Relaxed structures: BiInSb2Te6

In BiInSb2Te6, every Bi atom was replaced by Sc, Ga or La. Each began in the structure of BiInSb2Te6, and the atoms and the lattice relaxed within its symmetry.

BiInSb2Te6 (Imm2), relaxed in SG4 (VASP):
{"group": "Imm2", "cell": {"a": 4.34, "b": 6.224, "c": 22.696}, "sites": [["Bi", "2b", 0, 0.5, 0.3007], ["In", "2b", 0, 0.5, 0.0977], ["Sb", "2b", 0, 0.5, 0.6973], ["Sb", "2b", 0, 0.5, 0.899], ["Te", "2a", 0, 0, 0.1075], ["Te", "2a", 0, 0, 0.303], ["Te", "2a", 0, 0, 0.4968], ["Te", "2a", 0, 0, 0.6957], ["Te", "2a", 0, 0, 0.8969], ["Te", "2b", 0, 0.5, 0.5054]]}

BiInSb2Te6 (Imm2), relaxed in HSE06 (our DFT code):
{"group": "Imm2", "cell": {"a": 4.409, "b": 6.265, "c": 23.113}, "sites": [["Bi", "2b", 0, 0.5, 0.3012], ["In", "2b", 0, 0.5, 0.0977], ["Sb", "2b", 0, 0.5, 0.6947], ["Sb", "2b", 0, 0.5, 0.8992], ["Te", "2a", 0, 0, 0.1089], ["Te", "2a", 0, 0, 0.3056], ["Te", "2a", 0, 0, 0.4956], ["Te", "2a", 0, 0, 0.6968], ["Te", "2a", 0, 0, 0.8939], ["Te", "2b", 0, 0.5, 0.5064]]}

BiInSb2Te6 (Imm2), relaxed in HISS (our DFT code):
{"group": "Imm2", "cell": {"a": 4.395, "b": 6.252, "c": 23.116}, "sites": [["Bi", "2b", 0, 0.5, 0.3012], ["In", "2b", 0, 0.5, 0.0976], ["Sb", "2b", 0, 0.5, 0.6935], ["Sb", "2b", 0, 0.5, 0.8997], ["Te", "2a", 0, 0, 0.1089], ["Te", "2a", 0, 0, 0.3075], ["Te", "2a", 0, 0, 0.4968], ["Te", "2a", 0, 0, 0.6955], ["Te", "2a", 0, 0, 0.8927], ["Te", "2b", 0, 0.5, 0.5066]]}

ScInSb2Te6 (Imm2), relaxed in SG4 (VASP):
{"group": "Imm2", "cell": {"a": 4.117, "b": 6.082, "c": 23.765}, "sites": [["In", "2b", 0, 0.5, 0.0958], ["Sb", "2b", 0, 0.5, 0.6996], ["Sb", "2b", 0, 0.5, 0.8984], ["Sc", "2b", 0, 0.5, 0.2966], ["Te", "2a", 0, 0, 0.1119], ["Te", "2a", 0, 0, 0.3037], ["Te", "2a", 0, 0, 0.4953], ["Te", "2a", 0, 0, 0.7076], ["Te", "2a", 0, 0, 0.8832], ["Te", "2b", 0, 0.5, 0.5079]]}

ScInSb2Te6 (Imm2), relaxed in r2SCAN (our DFT code):
{"group": "Imm2", "cell": {"a": 4.25, "b": 6.146, "c": 24.425}, "sites": [["In", "2b", 0, 0.5, 0.0893], ["Sb", "2b", 0, 0.5, 0.6991], ["Sb", "2b", 0, 0.5, 0.8974], ["Sc", "2b", 0, 0.5, 0.2972], ["Te", "2a", 0, 0, 0.116], ["Te", "2a", 0, 0, 0.306], ["Te", "2a", 0, 0, 0.4924], ["Te", "2a", 0, 0, 0.7112], ["Te", "2a", 0, 0, 0.8802], ["Te", "2b", 0, 0.5, 0.5111]]}

ScInSb2Te6 (Imm2), relaxed in HSE06 (our DFT code) (doubtful: it relaxed to a cell whose proportions differ from the given one's by over 8%):
{"group": "Imm2", "cell": {"a": 4.263, "b": 5.889, "c": 26.37}, "sites": [["In", "2b", 0, 0.5, 0.072], ["Sb", "2b", 0, 0.5, 0.7049], ["Sb", "2b", 0, 0.5, 0.8941], ["Sc", "2b", 0, 0.5, 0.3018], ["Te", "2a", 0, 0, 0.1307], ["Te", "2a", 0, 0, 0.3065], ["Te", "2a", 0, 0, 0.4771], ["Te", "2a", 0, 0, 0.7237], ["Te", "2a", 0, 0, 0.8792], ["Te", "2b", 0, 0.5, 0.5099]]}

ScInSb2Te6 (Imm2), relaxed in HISS (our DFT code) (doubtful: it relaxed to a cell whose proportions differ from the given one's by over 8%):
{"group": "Imm2", "cell": {"a": 4.262, "b": 5.878, "c": 26.356}, "sites": [["In", "2b", 0, 0.5, 0.0717], ["Sb", "2b", 0, 0.5, 0.7048], ["Sb", "2b", 0, 0.5, 0.8946], ["Sc", "2b", 0, 0.5, 0.3017], ["Te", "2a", 0, 0, 0.1318], ["Te", "2a", 0, 0, 0.3076], ["Te", "2a", 0, 0, 0.4769], ["Te", "2a", 0, 0, 0.7233], ["Te", "2a", 0, 0, 0.8787], ["Te", "2b", 0, 0.5, 0.5089]]}

GaInSb2Te6 (Imm2), relaxed in SG4 (VASP):
{"group": "Imm2", "cell": {"a": 4.244, "b": 6.102, "c": 22.278}, "sites": [["Ga", "2b", 0, 0.5, 0.299], ["In", "2b", 0, 0.5, 0.104], ["Sb", "2b", 0, 0.5, 0.6994], ["Sb", "2b", 0, 0.5, 0.8975], ["Te", "2a", 0, 0, 0.1051], ["Te", "2a", 0, 0, 0.3027], ["Te", "2a", 0, 0, 0.503], ["Te", "2a", 0, 0, 0.7038], ["Te", "2a", 0, 0, 0.8846], ["Te", "2b", 0, 0.5, 0.5009]]}

GaInSb2Te6 (Imm2), relaxed in r2SCAN (our DFT code):
{"group": "Imm2", "cell": {"a": 4.322, "b": 6.2, "c": 22.785}, "sites": [["Ga", "2b", 0, 0.5, 0.2995], ["In", "2b", 0, 0.5, 0.1027], ["Sb", "2b", 0, 0.5, 0.6983], ["Sb", "2b", 0, 0.5, 0.8949], ["Te", "2a", 0, 0, 0.1075], ["Te", "2a", 0, 0, 0.3044], ["Te", "2a", 0, 0, 0.5056], ["Te", "2a", 0, 0, 0.7003], ["Te", "2a", 0, 0, 0.8816], ["Te", "2b", 0, 0.5, 0.5051]]}

GaInSb2Te6 (Imm2), relaxed in HSE06 (our DFT code):
{"group": "Imm2", "cell": {"a": 4.29, "b": 6.169, "c": 22.706}, "sites": [["Ga", "2b", 0, 0.5, 0.2991], ["In", "2b", 0, 0.5, 0.1024], ["Sb", "2b", 0, 0.5, 0.6976], ["Sb", "2b", 0, 0.5, 0.8947], ["Te", "2a", 0, 0, 0.1073], ["Te", "2a", 0, 0, 0.3051], ["Te", "2a", 0, 0, 0.506], ["Te", "2a", 0, 0, 0.7004], ["Te", "2a", 0, 0, 0.8817], ["Te", "2b", 0, 0.5, 0.5057]]}

GaInSb2Te6 (Imm2), relaxed in HISS (our DFT code):
{"group": "Imm2", "cell": {"a": 4.254, "b": 6.157, "c": 22.898}, "sites": [["Ga", "2b", 0, 0.5, 0.2985], ["In", "2b", 0, 0.5, 0.1022], ["Sb", "2b", 0, 0.5, 0.6969], ["Sb", "2b", 0, 0.5, 0.8931], ["Te", "2a", 0, 0, 0.1079], ["Te", "2a", 0, 0, 0.3061], ["Te", "2a", 0, 0, 0.5096], ["Te", "2a", 0, 0, 0.6984], ["Te", "2a", 0, 0, 0.8792], ["Te", "2b", 0, 0.5, 0.5082]]}

LaInSb2Te6 (Imm2), unstable to distortion according to a learned potential, relaxed in SG4 (VASP):
{"group": "Imm2", "cell": {"a": 4.367, "b": 6.165, "c": 23.507}, "sites": [["In", "2b", 0, 0.5, 0.0908], ["La", "2b", 0, 0.5, 0.289], ["Sb", "2b", 0, 0.5, 0.7007], ["Sb", "2b", 0, 0.5, 0.9033], ["Te", "2a", 0, 0, 0.1137], ["Te", "2a", 0, 0, 0.3129], ["Te", "2a", 0, 0, 0.4967], ["Te", "2a", 0, 0, 0.6894], ["Te", "2a", 0, 0, 0.889], ["Te", "2b", 0, 0.5, 0.5145]]}

LaInSb2Te6 (Imm2), unstable to distortion according to a learned potential, relaxed in r2SCAN (our DFT code):
{"group": "Imm2", "cell": {"a": 4.48, "b": 6.267, "c": 24.141}, "sites": [["In", "2b", 0, 0.5, 0.0905], ["La", "2b", 0, 0.5, 0.2911], ["Sb", "2b", 0, 0.5, 0.6957], ["Sb", "2b", 0, 0.5, 0.9035], ["Te", "2a", 0, 0, 0.1135], ["Te", "2a", 0, 0, 0.3145], ["Te", "2a", 0, 0, 0.4961], ["Te", "2a", 0, 0, 0.6925], ["Te", "2a", 0, 0, 0.8871], ["Te", "2b", 0, 0.5, 0.5154]]}

LaInSb2Te6 (Imm2), unstable to distortion according to a learned potential, relaxed in HSE06 (our DFT code):
{"group": "Imm2", "cell": {"a": 4.445, "b": 6.227, "c": 24.188}, "sites": [["In", "2b", 0, 0.5, 0.0899], ["La", "2b", 0, 0.5, 0.2919], ["Sb", "2b", 0, 0.5, 0.6952], ["Sb", "2b", 0, 0.5, 0.9032], ["Te", "2a", 0, 0, 0.1141], ["Te", "2a", 0, 0, 0.3146], ["Te", "2a", 0, 0, 0.4944], ["Te", "2a", 0, 0, 0.6932], ["Te", "2a", 0, 0, 0.8877], ["Te", "2b", 0, 0.5, 0.5157]]}

LaInSb2Te6 (Imm2), unstable to distortion according to a learned potential, relaxed in HISS (our DFT code):
{"group": "Imm2", "cell": {"a": 4.436, "b": 6.204, "c": 24.333}, "sites": [["In", "2b", 0, 0.5, 0.0892], ["La", "2b", 0, 0.5, 0.292], ["Sb", "2b", 0, 0.5, 0.6935], ["Sb", "2b", 0, 0.5, 0.9037], ["Te", "2a", 0, 0, 0.1139], ["Te", "2a", 0, 0, 0.3166], ["Te", "2a", 0, 0, 0.4944], ["Te", "2a", 0, 0, 0.6936], ["Te", "2a", 0, 0, 0.8874], ["Te", "2b", 0, 0.5, 0.5157]]}
